Relaxed structures: Li5ReN4

In Li5ReN4, one Re atom in 4 was replaced by Mo or Tc. All runs used one cell of 40 atoms, in which the atoms and the lattice relaxed.

Li5ReN4 (Pmmn), relaxed in r2SCAN (VASP):
{"group": "Pmmn", "origin": 2, "cell": {"a": 6.605, "b": 6.674, "c": 4.863}, "sites": [["Li", "2a", 0.25, 0.25, 0.8049], ["Li", "8g", 0.0141, 0.5501, 0.7447], ["N", "4e", 0.25, 0.5202, 0.0181], ["N", "4f", 0.0191, 0.75, 0.4281], ["Re", "2b", 0.25, 0.75, 0.2228]]}

Mo substituting for Re in Li5ReN4 (Pmmn), 1 in 4, spin-polarized, relaxed in r2SCAN (VASP):
{"group": "Fmm2", "cell": {"a": 13.301, "b": 13.349, "c": 9.724}, "sites": [["Li", "8c", 0, 0.2496, 0.3519], ["Li", "8d", 0.2496, 0, 0.6487], ["Li", "16e", 0.1178, 0.0986, 0.3772], ["Li", "16e", 0.1216, 0.099, 0.8767], ["Li", "16e", 0.1317, 0.1499, 0.1227], ["Li", "16e", 0.1355, 0.1508, 0.6225], ["Mo", "4a", 0, 0, 0.6346], ["N", "8c", 0, 0.1149, 0.2405], ["N", "8c", 0, 0.1158, 0.7447], ["N", "8d", 0.1148, 0, 0.0354], ["N", "8d", 0.1171, 0, 0.534], ["N", "16e", 0.1354, 0.2493, 0.9649], ["N", "16e", 0.2491, 0.1352, 0.2593], ["Re", "4a", 0, 0, 0.138], ["Re", "8b", 0.25, 0.25, 0.3621]]}

Mo substituting for Re in Li5ReN4 (Pmmn), 1 in 4, spin-polarized, relaxed in PBEsol (VASP):
{"group": "Fmm2", "cell": {"a": 13.248, "b": 13.354, "c": 9.742}, "sites": [["Li", "8c", 0, 0.2497, 0.3501], ["Li", "8d", 0.2493, 0, 0.6484], ["Li", "16e", 0.1192, 0.099, 0.876], ["Li", "16e", 0.1193, 0.098, 0.378], ["Li", "16e", 0.1308, 0.151, 0.123], ["Li", "16e", 0.1321, 0.1509, 0.6234], ["Mo", "4a", 0, 0, 0.6375], ["N", "8c", 0, 0.1151, 0.2414], ["N", "8c", 0, 0.1171, 0.7423], ["N", "8d", 0.1152, 0, 0.0356], ["N", "8d", 0.1175, 0, 0.5352], ["N", "16e", 0.1348, 0.2499, 0.9645], ["N", "16e", 0.2495, 0.1348, 0.2589], ["Re", "4a", 0, 0, 0.1387], ["Re", "8b", 0.25, 0.25, 0.3614]]}

Tc substituting for Re in Li5ReN4 (Pmmn), 1 in 4, relaxed in r2SCAN (VASP) (doubtful: two programs disagree under PBEsol):
{"group": "Fmm2", "cell": {"a": 13.168, "b": 13.334, "c": 9.718}, "sites": [["Li", "8c", 0, 0.2497, 0.8491], ["Li", "8d", 0.25, 0, 0.6509], ["Li", "16e", 0.1185, 0.0993, 0.3778], ["Li", "16e", 0.119, 0.0987, 0.8771], ["Li", "16e", 0.1303, 0.1496, 0.6224], ["Li", "16e", 0.1313, 0.151, 0.1225], ["N", "8c", 0, 0.1135, 0.7402], ["N", "8c", 0, 0.1149, 0.2411], ["N", "8d", 0.1143, 0, 0.5373], ["N", "8d", 0.1157, 0, 0.0358], ["N", "16e", 0.1343, 0.2498, 0.4641], ["N", "16e", 0.2499, 0.135, 0.7589], ["Re", "4a", 0, 0, 0.1386], ["Re", "8b", 0.25, 0.25, 0.3613], ["Tc", "4a", 0, 0, 0.6387]]}

Tc substituting for Re in Li5ReN4 (Pmmn), 1 in 4, relaxed in PBEsol (VASP) (doubtful: two programs disagree under PBEsol):
{"group": "Fmm2", "cell": {"a": 13.158, "b": 13.339, "c": 9.723}, "sites": [["Li", "8c", 0, 0.2499, 0.8487], ["Li", "8d", 0.2497, 0, 0.6514], ["Li", "16e", 0.1186, 0.0992, 0.3779], ["Li", "16e", 0.1189, 0.0988, 0.877], ["Li", "16e", 0.1297, 0.1498, 0.6226], ["Li", "16e", 0.1313, 0.151, 0.1224], ["N", "8c", 0, 0.1137, 0.7403], ["N", "8c", 0, 0.1154, 0.2414], ["N", "8d", 0.1142, 0, 0.5376], ["N", "8d", 0.116, 0, 0.0358], ["N", "16e", 0.134, 0.2497, 0.464], ["N", "16e", 0.2498, 0.1345, 0.7585], ["Re", "4a", 0, 0, 0.139], ["Re", "8b", 0.25, 0.25, 0.3609], ["Tc", "4a", 0, 0, 0.6392]]}
